Relaxed structures: In3Ga4P7

In In3Ga4P7, every P atom was replaced by N, As or Sb. Each began in the structure of In3Ga4P7, and the atoms and the lattice relaxed within its symmetry.

In3Ga4As7 (R3m), relaxed in PBEsol (VASP):
{"group": "R3m", "cell": {"a": 4.134, "c": 71.139}, "sites": [["As", "3a", 0, 0, 0.0355], ["As", "3a", 0, 0, 0.177], ["As", "3a", 0, 0, 0.3237], ["As", "3a", 0, 0, 0.465], ["As", "3a", 0, 0, 0.6061], ["As", "3a", 0, 0, 0.753], ["As", "3a", 0, 0, 0.8888], ["Ga", "3a", 0, 0, 0.0011], ["Ga", "3a", 0, 0, 0.1425], ["Ga", "3a", 0, 0, 0.4305], ["Ga", "3a", 0, 0, 0.8544], ["In", "3a", 0, 0, 0.2867], ["In", "3a", 0, 0, 0.5693], ["In", "3a", 0, 0, 0.716]]}

In3Ga4As7 (R3m), held on the lattice of In3Ga4P7, relaxed in PBEsol (VASP):
{"group": "R3m", "cell": {"a": 3.976, "c": 68.496}, "sites": [["As", "3a", 0, 0, 0.0355], ["As", "3a", 0, 0, 0.1769], ["As", "3a", 0, 0, 0.324], ["As", "3a", 0, 0, 0.4651], ["As", "3a", 0, 0, 0.606], ["As", "3a", 0, 0, 0.7534], ["As", "3a", 0, 0, 0.8884], ["Ga", "3a", 0, 0, 0.0011], ["Ga", "3a", 0, 0, 0.1423], ["Ga", "3a", 0, 0, 0.4305], ["Ga", "3a", 0, 0, 0.854], ["In", "3a", 0, 0, 0.287], ["In", "3a", 0, 0, 0.5693], ["In", "3a", 0, 0, 0.7164]]}
